Crystal record: SbGa5As6 (P31m)

SbGa5As6 was built from InGa5As6 (P31m; itself made from GaAs by substitution) by replacing In by Sb.

How was it computed?
We optimised the atoms and lattice with plane-wave PBEsol in VASP, keeping the symmetry. We then ran r2SCAN (GPAW) on the result. For comparison we relaxed it with the machine-learned potential PET-MAD-S 1.6.

Computing times, on virtual CPUs of a shared server
Method | k-points | One run
PBEsol (VASP) | 6×6×5 | not given
r2SCAN (GPAW) | 6×6×5 | 5.4 min on 4 CPUs
PET-MAD-S 1.6 | n/a | under 1 s on 1 CPU
One run is the wall time to compute the 12-atom cell from scratch, at fixed geometry with those k-points, plus any analysis of its bands, orbitals and charges, which differs between methods.

The density of states is a broadened average over interpolated bands, and can be 20% or more from the value at the Fermi level itself.

Where are the atoms?
The crystal is trigonal (P31m). Its primitive cell in POSCAR format:
SbGa5As6
1.0
3.5695 -6.1825 0
-7.139 0 0
0 0 -6.5883
Ga As Sb
5 6 1
Direct
0.6571 0 0.0034
0 0.6571 0.0034
0.3333 0.6667 0.4976
0.3429 0.3429 0.0034
0.6667 0.3333 0.4976
0.6274 0 0.6329
0 0 0.0863
0 0.6274 0.6329
0.3333 0.6667 0.1263
0.3726 0.3726 0.6329
0.6667 0.3333 0.1263
0 0 0.5132

What does the calculation predict?
Property | PBEsol | PET-MAD-S 1.6 | r2SCAN
Formation energy (eV/atom) | −0.138 | −0.219 | n/a
Volume per atom (Å³) | 24.23 | 24.73 | n/a
Bulk modulus (GPa) | n/a | 54 | n/a
Density of states within 0.4 eV of E_F (states/eV per atom) | 0.20 | n/a | 0.16

It has no band gap in PBEsol.

What is known of its stability?
At 0 K, PET-MAD-S 1.6 finds it unstable, with imaginary vibration in a supercell of 24 atoms (down to 48i cm⁻¹).